Relaxed structures: VNiCu

A uniaxial stress strained VNiCu along [001]. Positive strain is tensile. Indices refer to the conventional cell of the ordered crystal (Imm2). The atoms and the rest of the lattice relaxed, so that the only stress is the imposed one.

VNiCu (Imm2), -3% uniaxial strain along [001], relaxed in PBEsol (VASP):
{"group": "Imm2", "cell": {"a": 2.492, "b": 3.702, "c": 7.293}, "sites": [["Cu", "2a", 0, 0, 0.6686], ["Ni", "2a", 0, 0, 0.3314], ["V", "2a", 0, 0, 0.9999]]}

VNiCu (Imm2), -1.5% uniaxial strain along [001], relaxed in PBEsol (VASP):
{"group": "Imm2", "cell": {"a": 2.498, "b": 3.663, "c": 7.406}, "sites": [["Cu", "2a", 0, 0, 0.6689], ["Ni", "2a", 0, 0, 0.332], ["V", "2a", 0, 0, 0.9991]]}

VNiCu (Imm2), +1.5% uniaxial strain along [001], relaxed in PBEsol (VASP):
{"group": "Imm2", "cell": {"a": 2.509, "b": 3.587, "c": 7.632}, "sites": [["Cu", "2a", 0, 0, 0.6694], ["Ni", "2a", 0, 0, 0.3332], ["V", "2a", 0, 0, 0.9974]]}

VNiCu (Imm2), +3% uniaxial strain along [001], relaxed in PBEsol (VASP):
{"group": "Imm2", "cell": {"a": 2.514, "b": 3.549, "c": 7.745}, "sites": [["Cu", "2a", 0, 0, 0.6697], ["Ni", "2a", 0, 0, 0.3338], ["V", "2a", 0, 0, 0.9966]]}

VNiCu (Imm2), +3% uniaxial strain along [001], other dimensions held, relaxed in PBEsol (VASP):
{"group": "Imm2", "cell": {"a": 2.503, "b": 3.625, "c": 7.745}, "sites": [["Cu", "2a", 0, 0, 0.6695], ["Ni", "2a", 0, 0, 0.3337], ["V", "2a", 0, 0, 0.9968]]}
